Relaxed structures: Si

In pure Si, a fraction x of the Si atoms was replaced by Ge. Every composition used one cell of 8 atoms, and the atoms and the lattice relaxed.

Si3Ge (Cc), relaxed in PBEsol (GPAW):
{"group": "Cc", "cell": {"a": 9.446, "b": 6.69, "c": 6.687, "beta": 134.91}, "sites": [["Ge", "4a", 0.1036, 0.1063, 0.9998], ["Si", "4a", 0.1009, 0.404, 0.2062], ["Si", "4a", 0.3943, 0.3962, 0.9934], ["Si", "4a", 0.4012, 0.1028, 0.8005]]}

Si3Ge5 (P1), relaxed in PBEsol (GPAW):
8
Lattice="-3.409 3.4079 3.4117 3.4031 -3.4037 3.4015 3.4131 3.4078 -3.4075" pbc="T T T"
Ge 2.376 1.002 -0.989
Si 1.022 4.412 -0.989
Ge 4.36 -0.982 0.994
Si 1.04 1.023 1.039
Ge -0.988 2.355 1.023
Si 2.373 4.414 0.972
Ge 1.018 -1.005 2.371
Ge 2.435 2.425 2.389
